Relaxed structures: GeCu2O4

Biaxial strain was applied to GeCu2O4 in the (110) plane. Positive strain is tensile. The atoms and the rest of the lattice relaxed, so that the only stress is the imposed one.

GeCu2O4 (Fddd), spin-polarized, relaxed in HSE06:
{"group": "Fddd", "origin": 2, "cell": {"a": 7.864, "b": 7.865, "c": 9.913}, "sites": [["Cu", "16c", 0, 0, 0], ["Ge", "8b", 0.125, 0.125, 0.625], ["O", "32h", 0.0052, 0.0052, 0.2729]]}

GeCu2O4 (Fddd), spin-polarized, relaxed in HISS:
{"group": "Fddd", "origin": 2, "cell": {"a": 7.845, "b": 7.846, "c": 9.662}, "sites": [["Cu", "16c", 0, 0, 0], ["Ge", "8b", 0.125, 0.125, 0.625], ["O", "32h", 0.0048, 0.0048, 0.2714]]}

GeCu2O4 (Fddd), -1% biaxial strain in the (110) plane, spin-polarized, relaxed in HSE06:
{"group": "Fddd", "origin": 2, "cell": {"a": 7.786, "b": 7.924, "c": 9.817}, "sites": [["Cu", "16d", 0, 0, 0.5], ["Ge", "8a", 0.125, 0.125, 0.125], ["O", "32h", 0.004, 0.0057, 0.7715]]}

GeCu2O4 (Fddd), -1% biaxial strain in the (110) plane, spin-polarized, relaxed in PBEsol (doubtful: it relaxed to a cell whose proportions differ from the given one's by over 8%):
{"group": "Fddd", "origin": 2, "cell": {"a": 7.799, "b": 7.937, "c": 9.81}, "sites": [["Cu", "16d", 0, 0, 0.5], ["Ge", "8a", 0.125, 0.125, 0.125], ["O", "32h", 0.0059, 0.0078, 0.7718]]}

GeCu2O4 (Fddd), -1% biaxial strain in the (110) plane, spin-polarized, relaxed in r2SCAN:
{"group": "Fddd", "origin": 2, "cell": {"a": 7.8, "b": 7.94, "c": 9.676}, "sites": [["Cu", "16c", 0, 0, 0], ["Ge", "8b", 0.125, 0.125, 0.625], ["O", "32h", 0.0042, 0.006, 0.2699]]}

GeCu2O4 (Fddd), +1% biaxial strain in the (110) plane, spin-polarized, relaxed in HSE06:
{"group": "Fddd", "origin": 2, "cell": {"a": 7.804, "b": 7.943, "c": 10.015}, "sites": [["Cu", "16d", 0, 0, 0.5], ["Ge", "8a", 0.125, 0.125, 0.125], ["O", "32h", 0.0047, 0.0063, 0.7744]]}

GeCu2O4 (Fddd), +1% biaxial strain in the (110) plane, spin-polarized, relaxed in PBEsol (doubtful: it relaxed to a cell whose proportions differ from the given one's by over 8%):
{"group": "Fddd", "origin": 2, "cell": {"a": 7.814, "b": 7.956, "c": 10.008}, "sites": [["Cu", "16c", 0, 0, 0], ["Ge", "8b", 0.125, 0.125, 0.625], ["O", "32h", 0.0067, 0.0087, 0.2751]]}

GeCu2O4 (Fddd), +1% biaxial strain in the (110) plane, spin-polarized, relaxed in r2SCAN:
{"group": "Fddd", "origin": 2, "cell": {"a": 7.816, "b": 7.957, "c": 9.871}, "sites": [["Cu", "16d", 0, 0, 0.5], ["Ge", "8a", 0.125, 0.125, 0.125], ["O", "32h", 0.0049, 0.0067, 0.7729]]}

GeCu2O4 (Fddd), +2% biaxial strain in the (110) plane, spin-polarized, relaxed in HSE06:
{"group": "Fddd", "origin": 2, "cell": {"a": 7.746, "b": 8.022, "c": 10.114}, "sites": [["Cu", "16c", 0, 0, 0], ["Ge", "8b", 0.125, 0.125, 0.625], ["O", "32h", 0.0041, 0.0072, 0.2757]]}

GeCu2O4 (Fddd), +2% biaxial strain in the (110) plane, spin-polarized, relaxed in PBEsol (doubtful: it relaxed to a cell whose proportions differ from the given one's by over 8%):
{"group": "Fddd", "origin": 2, "cell": {"a": 7.753, "b": 8.035, "c": 10.108}, "sites": [["Cu", "16c", 0, 0, 0], ["Ge", "8b", 0.125, 0.125, 0.625], ["O", "32h", 0.0061, 0.0097, 0.2765]]}

GeCu2O4 (Fddd), +2% biaxial strain in the (110) plane, spin-polarized, relaxed in r2SCAN:
{"group": "Fddd", "origin": 2, "cell": {"a": 7.756, "b": 8.036, "c": 9.969}, "sites": [["Cu", "16d", 0, 0, 0.5], ["Ge", "8a", 0.125, 0.125, 0.125], ["O", "32h", 0.0042, 0.0076, 0.7741]]}

GeCu2O4 (Fddd), +2% biaxial strain in the (110) plane, spin-polarized, relaxed in HISS:
{"group": "C2/c", "cell": {"a": 7.726, "b": 8.004, "c": 6.26, "beta": 128.09}, "sites": [["Cu", "4a", 0, 0, 0], ["Cu", "4d", 0.25, 0.25, 0.5], ["Ge", "4e", 0, 0.375, 0.75], ["O", "8f", 0.0276, 0.2433, 0.5479], ["O", "8f", 0.2297, 0.4933, 0.452]]}

GeCu2O4 (Fddd), +2% biaxial strain in the (110) plane, other dimensions held, spin-polarized, relaxed in HSE06:
{"group": "Fddd", "origin": 2, "cell": {"a": 7.863, "b": 8.022, "c": 10.114}, "sites": [["Cu", "16d", 0, 0, 0.5], ["Ge", "8a", 0.125, 0.125, 0.125], ["O", "32h", 0.0056, 0.0071, 0.7771]]}

GeCu2O4 (Fddd), +2% biaxial strain in the (110) plane, other dimensions held, spin-polarized, relaxed in PBEsol (doubtful: it relaxed to a cell whose proportions differ from the given one's by over 8%):
{"group": "Fddd", "origin": 2, "cell": {"a": 7.875, "b": 8.035, "c": 10.108}, "sites": [["Cu", "16c", 0, 0, 0], ["Ge", "8b", 0.125, 0.125, 0.625], ["O", "32h", 0.0081, 0.0099, 0.2787]]}

GeCu2O4 (Fddd), +2% biaxial strain in the (110) plane, other dimensions held, spin-polarized, relaxed in r2SCAN:
{"group": "Fddd", "origin": 2, "cell": {"a": 7.878, "b": 8.036, "c": 9.969}, "sites": [["Cu", "16c", 0, 0, 0], ["Ge", "8b", 0.125, 0.125, 0.625], ["O", "32h", 0.006, 0.0076, 0.276]]}
